Relaxed structures: LaPtGa3

In LaPtGa3, a fraction x of the Pt atoms was replaced by Rh. Every composition used one cell of 10 atoms with 2 of these sites, and the atoms and the lattice relaxed.

LaPtGa3 (Fmm2), relaxed in PBEsol:
{"group": "Fmm2", "cell": {"a": 6.119, "b": 6.131, "c": 10.451}, "sites": [["Ga", "4a", 0, 0, 0.5923], ["Ga", "8b", 0.25, 0.25, 0.24], ["La", "4a", 0, 0, 0.9984], ["Pt", "4a", 0, 0, 0.3583]]}

LaPtGa3 (Fmm2), relaxed in r2SCAN:
{"group": "Fmm2", "cell": {"a": 6.169, "b": 6.181, "c": 10.518}, "sites": [["Ga", "4a", 0, 0, 0.592], ["Ga", "8b", 0.25, 0.25, 0.2405], ["La", "4a", 0, 0, 0.9985], ["Pt", "4a", 0, 0, 0.3575]]}

LaPtGa3 (Fmm2), relaxed in HSE06:
{"group": "Fmm2", "cell": {"a": 6.176, "b": 6.187, "c": 10.546}, "sites": [["Ga", "4a", 0, 0, 0.5904], ["Ga", "8b", 0.25, 0.25, 0.2414], ["La", "4a", 0, 0, 0.999], ["Pt", "4a", 0, 0, 0.3569]]}

LaPtGa3 (Fmm2), relaxed in HISS:
{"group": "Fmm2", "cell": {"a": 6.157, "b": 6.168, "c": 10.51}, "sites": [["Ga", "4a", 0, 0, 0.5907], ["Ga", "8b", 0.25, 0.25, 0.2413], ["La", "4a", 0, 0, 0.9992], ["Pt", "4a", 0, 0, 0.3566]]}

La2RhPtGa6 (Amm2), relaxed in r2SCAN:
{"group": "Amm2", "cell": {"a": 6.175, "b": 6.158, "c": 10.485}, "sites": [["Ga", "2a", 0, 0, 0.4093], ["Ga", "2b", 0.5, 0, 0.9086], ["Ga", "8f", 0.2524, 0.2432, 0.2582], ["La", "2a", 0, 0, 0.999], ["La", "2b", 0.5, 0, 0.5064], ["Pt", "2a", 0, 0, 0.6449], ["Rh", "2b", 0.5, 0, 0.1407]]}

La2RhPtGa6 (Amm2), relaxed in HSE06:
{"group": "Amm2", "cell": {"a": 6.189, "b": 6.172, "c": 10.491}, "sites": [["Ga", "2a", 0, 0, 0.4109], ["Ga", "2b", 0.5, 0, 0.9109], ["Ga", "8f", 0.2525, 0.2432, 0.2571], ["La", "2a", 0, 0, 0.9982], ["La", "2b", 0.5, 0, 0.5056], ["Pt", "2a", 0, 0, 0.6459], ["Rh", "2b", 0.5, 0, 0.1421]]}

La2RhPtGa6 (Amm2), relaxed in HISS:
{"group": "Amm2", "cell": {"a": 6.166, "b": 6.15, "c": 10.464}, "sites": [["Ga", "2a", 0, 0, 0.4105], ["Ga", "2b", 0.5, 0, 0.9104], ["Ga", "8f", 0.2522, 0.243, 0.2573], ["La", "2a", 0, 0, 0.9984], ["La", "2b", 0.5, 0, 0.5052], ["Pt", "2a", 0, 0, 0.646], ["Rh", "2b", 0.5, 0, 0.1422]]}

LaRhGa3 (Fmm2), relaxed in PBEsol:
{"group": "Fmm2", "cell": {"a": 6.061, "b": 6.075, "c": 10.475}, "sites": [["Ga", "4a", 0, 0, 0.4094], ["Ga", "8b", 0.25, 0.25, 0.2582], ["La", "4a", 0, 0, 0.0043], ["Rh", "4a", 0, 0, 0.6408]]}

LaRhGa3 (Fmm2), relaxed in r2SCAN:
{"group": "Fmm2", "cell": {"a": 6.12, "b": 6.132, "c": 10.534}, "sites": [["Ga", "4a", 0, 0, 0.4099], ["Ga", "8b", 0.25, 0.25, 0.2576], ["La", "4a", 0, 0, 0.004], ["Rh", "4a", 0, 0, 0.6419]]}

LaRhGa3 (Fmm2), relaxed in HISS:
{"group": "Fmm2", "cell": {"a": 6.12, "b": 6.128, "c": 10.49}, "sites": [["Ga", "4a", 0, 0, 0.4113], ["Ga", "8b", 0.25, 0.25, 0.2566], ["La", "4a", 0, 0, 0.003], ["Rh", "4a", 0, 0, 0.6435]]}
